Relaxed structures: V3GeN

In V3GeN, every V atom was replaced by Fe, Nb or Ta. Each began in the structure of V3GeN, and the atoms and the lattice relaxed within its symmetry.

V3GeN (Cmcm), relaxed in PBEsol (VASP):
{"group": "Cmcm", "cell": {"a": 2.99, "b": 10.004, "c": 7.724}, "sites": [["Ge", "4c", 0, 0.2578, 0.25], ["N", "4a", 0, 0, 0], ["V", "4c", 0, 0.0337, 0.75], ["V", "8f", 0, 0.3734, 0.5446]]}

Nb3GeN (Cmcm), held on the lattice of V3GeN, relaxed in PBEsol (VASP):
{"group": "Cmcm", "cell": {"a": 2.99, "b": 10.003, "c": 7.724}, "sites": [["Ge", "4c", 0, 0.2531, 0.25], ["N", "4a", 0, 0, 0], ["Nb", "4c", 0, 0.0514, 0.75], ["Nb", "8f", 0, 0.364, 0.5482]]}
